Relaxed structures: Zn2SiO4

Shear strain was applied to Zn2SiO4 between [110] and [001]. The strain is the decrease of the right angle between them, in hundredths of a radian. Indices refer to the conventional cell of the ordered crystal (I-42d). Only the atoms relaxed in the strained cells.

Zn2SiO4 (I-42d), +2.25% shear strain between [110] and [001], relaxed in PBE (VASP):
{"group": "Cc", "cell": {"a": 6.518, "b": 10.074, "c": 5.938, "beta": 121.99}, "sites": [["O", "4a", 0.0863, 0.2869, 0.2096], ["O", "4a", 0.1783, 0.2704, 0.8226], ["O", "4a", 0.355, 0.4781, 0.1737], ["O", "4a", 0.3801, 0.0376, 0.294], ["Si", "4a", 0.1249, 0.3752, 0.9999], ["Zn", "4a", 0.2018, 0.0781, 0.9066], ["Zn", "4a", 0.2986, 0.3285, 0.5937]]}

Zn2SiO4 (I-42d), +4.5% shear strain between [110] and [001], relaxed in PBE (VASP):
{"group": "Cc", "cell": {"a": 6.519, "b": 10.074, "c": 5.876, "beta": 121.07}, "sites": [["O", "4a", 0.0864, 0.2866, 0.2116], ["O", "4a", 0.1764, 0.2697, 0.8204], ["O", "4a", 0.3546, 0.4772, 0.1718], ["O", "4a", 0.3815, 0.0381, 0.2957], ["Si", "4a", 0.1247, 0.3754, 0.9998], ["Zn", "4a", 0.2006, 0.0782, 0.9068], ["Zn", "4a", 0.3008, 0.3288, 0.5938]]}

Zn2SiO4 (I-42d), +6.75% shear strain between [110] and [001], relaxed in PBE (VASP):
{"group": "Cc", "cell": {"a": 6.521, "b": 10.074, "c": 5.815, "beta": 120.15}, "sites": [["O", "4a", 0.0865, 0.2864, 0.2139], ["O", "4a", 0.1744, 0.2691, 0.8181], ["O", "4a", 0.3541, 0.4763, 0.17], ["O", "4a", 0.3826, 0.0386, 0.2973], ["Si", "4a", 0.1243, 0.3756, 0.9997], ["Zn", "4a", 0.1997, 0.0783, 0.9068], ["Zn", "4a", 0.3034, 0.3292, 0.5942]]}
